Relaxed structures: PtSe2

In PtSe2 at 2 GPa, every Pt atom was replaced by Hf or Ta. Each began in the structure of PtSe2, and the atoms and the lattice relaxed at 2 GPa within its symmetry.

HfSe2 (P-3m1), at 2 GPa, relaxed in PBE+D3(BJ) (GPAW):
{"group": "P-3m1", "cell": {"a": 3.677, "c": 5.911}, "sites": [["Hf", "1a", 0, 0, 0], ["Se", "2d", "1/3", "2/3", 0.2699]]}

TaSe2 (P-3m1), at 2 GPa, relaxed in PBE+D3(BJ) (GPAW):
{"group": "P-3m1", "cell": {"a": 3.411, "c": 6.009}, "sites": [["Se", "2d", "1/3", "2/3", 0.2788], ["Ta", "1a", 0, 0, 0]]}
